Relaxed structures: NiSi

One point defect at a time was put into NiSi: Si vacancy; Ni vacancy. The perfect cell has 32 atoms. Its lattice was held, and the atoms relaxed.

A neutral Ni vacancy in NiSi (P213), 32-atom cell, relaxed in PBE (VASP):
{"group": "R3", "cell": {"a": 12.779, "c": 7.825}, "sites": [["Ni", "9b", 0.0003, 0.5013, 0.897], ["Ni", "9b", 0.048, 0.2009, 0.7026], ["Ni", "9b", 0.0487, 0.7027, 0.7007], ["Ni", "9b", 0.1319, 0.0163, 0.3708], ["Ni", "9b", 0.1541, 0.4513, 0.6996], ["Si", "3a", 0, 0, 0.6154], ["Si", "9b", 0.0026, 0.5017, 0.5967], ["Si", "9b", 0.0199, 0.8884, 0.1299], ["Si", "9b", 0.0208, 0.385, 0.1332], ["Si", "9b", 0.0336, 0.8135, 0.4641], ["Si", "9b", 0.1902, 0.7143, 0.4675]]}
